Crystal record: PdPtNi2Ge2Si2 (Pm)

PdPtNi2Ge2Si2 was derived from PdNiGeSi (Pmn21; itself made from NiGe by substitution) by replacing 50% of the Pd by Pt in an ordered pattern.

Method
We optimised the atoms and lattice with plane-wave PBEsol in VASP, keeping the symmetry. For comparison we relaxed it with the machine-learned potential PET-OMat-S.

Computing times, on virtual CPUs of a shared server
Method | k-points | One run
PBEsol (VASP) | 11×6×6 | 3.8 min on 2 CPUs
revTPSS (VASP) | 11×6×6 | 5.7 min on 4 CPUs
PET-OMat-S | n/a | under 1 s on 1 CPU
One run is the wall time to compute the 8-atom cell from scratch, at fixed geometry with those k-points, plus any analysis of its bands, orbitals and charges, which differs between methods.

The density of states is a broadened average over interpolated bands, and can be 20% or more from the value at the Fermi level itself. The properties listed below are for a state with no moment on Ni.

Structure
The crystal is monoclinic (Pm). Its primitive cell in extended XYZ format, in Å:
8
Lattice="3.4545 0 0 0 5.5253 -0.0022 0 -0.0023 5.8658" pbc="T T T"
Si 1.727 0.422 5.368
Si 0 5.106 2.43
Ni 0 1.345 4.063
Ni 1.727 4.171 1.116
Ge 0 2.422 0.451
Ge 1.727 3.108 3.397
Pt 1.727 1.242 1.849
Pd 0 4.277 4.78

Stability
At 0 K, PET-OMat-S finds no imaginary vibration in a supercell of 16 atoms.

Properties
Property | Method and value
Formation energy (eV/atom) | PBEsol gives −0.503, PET-OMat-S gives −0.413
Volume per atom (Å³) | PBEsol gives 14.00, PET-OMat-S gives 14.50
Bulk modulus (GPa) | PET-OMat-S gives 142
Density of states within 0.4 eV of E_F (states/eV per atom) | PBEsol gives 0.29

It has no band gap in PBEsol.